Relaxed structures: Sc2Ge2Te5

One point defect at a time was put into Sc2Ge2Te5: Ge vacancy (site 2 of 2); Ge interstitial. The perfect cell has 36 atoms. Its lattice was held, and the atoms relaxed.

Sc2Ge2Te5 (R3m), relaxed in r2SCAN+rVV10:
{"group": "R3m", "cell": {"a": 4.083, "c": 54.238}, "sites": [["Ge", "3a", 0, 0, 0.5064], ["Ge", "3a", 0, 0, 0.9101], ["Sc", "3a", 0, 0, 0.0969], ["Sc", "3a", 0, 0, 0.6943], ["Te", "3a", 0, 0, 0.2003], ["Te", "3a", 0, 0, 0.3962], ["Te", "3a", 0, 0, 0.6035], ["Te", "3a", 0, 0, 0.7933], ["Te", "3a", 0, 0, 0.999]]}

Sc2Ge2Te5 (R3m), relaxed in rVV10:
{"group": "R3m", "cell": {"a": 4.15, "c": 54.797}, "sites": [["Ge", "3a", 0, 0, 0.0884], ["Ge", "3a", 0, 0, 0.4942], ["Sc", "3a", 0, 0, 0.3062], ["Sc", "3a", 0, 0, 0.9037], ["Te", "3a", 0, 0, 0.0012], ["Te", "3a", 0, 0, 0.2075], ["Te", "3a", 0, 0, 0.3946], ["Te", "3a", 0, 0, 0.6043], ["Te", "3a", 0, 0, 0.7999]]}

A neutral Ge vacancy (site 2 of 2) in Sc2Ge2Te5 (R3m), 36-atom cell, relaxed in r2SCAN+rVV10:
{"group": "R3m", "cell": {"a": 8.165, "c": 54.238}, "sites": [["Ge", "3a", 0, 0, 0.097], ["Ge", "9b", 0.1675, 0.3351, 0.4234], ["Ge", "9b", 0.1713, 0.3426, 0.8247], ["Sc", "3a", 0, 0, 0.306], ["Sc", "3a", 0, 0, 0.9023], ["Sc", "9b", 0.1667, 0.3334, 0.6392], ["Sc", "9b", 0.1674, 0.3347, 0.2356], ["Te", "3a", 0, 0, 0.0011], ["Te", "3a", 0, 0, 0.2064], ["Te", "3a", 0, 0, 0.3969], ["Te", "3a", 0, 0, 0.6038], ["Te", "3a", 0, 0, 0.7992], ["Te", "9b", 0.1669, 0.3338, 0.5397], ["Te", "9b", 0.1669, 0.3338, 0.3345], ["Te", "9b", 0.1669, 0.3338, 0.9371], ["Te", "9b", 0.1673, 0.3345, 0.1317], ["Te", "9b", 0.1705, 0.341, 0.7317]]}

A neutral Ge vacancy (site 2 of 2) in Sc2Ge2Te5 (R3m), 36-atom cell, relaxed in rVV10:
{"group": "R3m", "cell": {"a": 8.301, "c": 54.797}, "sites": [["Ge", "3a", 0, 0, 0.4038], ["Ge", "9b", 0.001, 0.5005, 0.4113], ["Ge", "9b", 0.0096, 0.5048, 0.0081], ["Sc", "3a", 0, 0, 0.1936], ["Sc", "3a", 0, 0, 0.5973], ["Sc", "9b", 0.0003, 0.5002, 0.1937], ["Sc", "9b", 0.0019, 0.501, 0.5973], ["Te", "3a", 0, 0, 0.105], ["Te", "3a", 0, 0, 0.2929], ["Te", "3a", 0, 0, 0.4987], ["Te", "3a", 0, 0, 0.7004], ["Te", "3a", 0, 0, 0.8958], ["Te", "9b", 0.0003, 0.5002, 0.293], ["Te", "9b", 0.0005, 0.5003, 0.8959], ["Te", "9b", 0.0007, 0.5003, 0.4987], ["Te", "9b", 0.0072, 0.5036, 0.701], ["Te", "9b", 0.0095, 0.5048, 0.1034]]}

A neutral Ge interstitial in Sc2Ge2Te5 (R3m), 36-atom cell, relaxed in r2SCAN+rVV10:
{"group": "R3m", "cell": {"a": 8.165, "c": 54.238}, "sites": [["Ge", "3a", 0, 0, 0.0935], ["Ge", "3a", 0, 0, 0.4943], ["Ge", "3a", 0, 0, 0.6999], ["Ge", "9b", 0.0015, 0.5008, 0.4946], ["Ge", "9b", 0.0051, 0.5025, 0.0917], ["Sc", "3a", 0, 0, 0.3032], ["Sc", "3a", 0, 0, 0.903], ["Sc", "9b", 0.167, 0.3341, 0.2358], ["Sc", "9b", 0.169, 0.338, 0.6367], ["Te", "3a", 0, 0, 0.2059], ["Te", "3a", 0, 0, 0.3975], ["Te", "3a", 0, 0, 0.6029], ["Te", "3a", 0, 0, 0.8005], ["Te", "3a", 0, 0, 0.9999], ["Te", "9b", 0, 0.5, 0.8002], ["Te", "9b", 0.1671, 0.3343, 0.539], ["Te", "9b", 0.1675, 0.3349, 0.3335], ["Te", "9b", 0.1677, 0.3354, 0.9362], ["Te", "9b", 0.1684, 0.3368, 0.7315]]}

A neutral Ge interstitial in Sc2Ge2Te5 (R3m), 36-atom cell, relaxed in rVV10:
{"group": "R3m", "cell": {"a": 8.301, "c": 54.797}, "sites": [["Ge", "3a", 0, 0, 0.2998], ["Ge", "3a", 0, 0, 0.505], ["Ge", "3a", 0, 0, 0.9064], ["Ge", "9b", 0.1676, 0.3352, 0.8381], ["Ge", "9b", 0.1699, 0.3397, 0.2427], ["Sc", "3a", 0, 0, 0.0967], ["Sc", "3a", 0, 0, 0.6972], ["Sc", "9b", 0.001, 0.5005, 0.0971], ["Sc", "9b", 0.0052, 0.5026, 0.6964], ["Te", "3a", 0, 0, 0.1992], ["Te", "3a", 0, 0, 0.3968], ["Te", "3a", 0, 0, 0.6043], ["Te", "3a", 0, 0, 0.7935], ["Te", "3a", 0, 0, 0], ["Te", "9b", 0.0005, 0.5002, 0.1994], ["Te", "9b", 0.0007, 0.5004, 0.7937], ["Te", "9b", 0.0011, 0.5006, 0.397], ["Te", "9b", 0.0078, 0.5039, 0.603], ["Te", "9b", 0.1672, 0.3344, 0.3336]]}
